Relaxed structures: FeTe2

In FeTe2, a fraction x of the Te atoms was replaced by Se. Every composition used one cell of 6 atoms with 4 of these sites, and the atoms and the lattice relaxed.

Fe2Te3Se (Pm), relaxed in LDA (CP2K):
{"group": "Pm", "cell": {"a": 5.095, "b": 3.758, "c": 6.057, "beta": 91.38}, "sites": [["Fe", "1a", 0.006, 0, 0.0075], ["Fe", "1b", 0.4886, 0.5, 0.4942], ["Se", "1a", 0.2269, 0, 0.3593], ["Te", "1a", 0.7745, 0, 0.6349], ["Te", "1b", 0.2741, 0.5, 0.8609], ["Te", "1b", 0.7299, 0.5, 0.1432]]}

FeTeSe (Pmn21), relaxed in LDA (CP2K):
{"group": "Pmn2_1", "cell": {"a": 3.686, "b": 4.955, "c": 5.934}, "sites": [["Fe", "2a", 0, 0.7675, 0.0017], ["Se", "2a", 0, 0.9741, 0.3621], ["Te", "2a", 0, 0.5268, 0.6363]]}

Fe2TeSe3 (Pm), relaxed in PBEsol (our DFT code):
{"group": "Pm", "cell": {"a": 4.848, "b": 3.626, "c": 5.816, "beta": 91.62}, "sites": [["Fe", "1a", 0.9942, 0, 0.0072], ["Fe", "1b", 0.5107, 0.5, 0.4941], ["Se", "1a", 0.7753, 0, 0.3602], ["Se", "1b", 0.2767, 0.5, 0.1367], ["Se", "1b", 0.722, 0.5, 0.867], ["Te", "1a", 0.221, 0, 0.6348]]}

Fe2TeSe3 (Pm), relaxed in LDA (CP2K):
{"group": "Pm", "cell": {"a": 4.849, "b": 3.61, "c": 5.806, "beta": 91.67}, "sites": [["Fe", "1a", 0.9941, 0, 0.0079], ["Fe", "1b", 0.5121, 0.5, 0.4935], ["Se", "1a", 0.7743, 0, 0.3591], ["Se", "1b", 0.2765, 0.5, 0.1372], ["Se", "1b", 0.7224, 0.5, 0.8672], ["Te", "1a", 0.2207, 0, 0.6351]]}

FeSe2 (Pnnm), relaxed in LDA (CP2K):
{"group": "Pnnm", "cell": {"a": 4.712, "b": 5.67, "c": 3.528}, "sites": [["Fe", "2a", 0, 0, 0], ["Se", "4g", 0.219, 0.3663, 0]]}
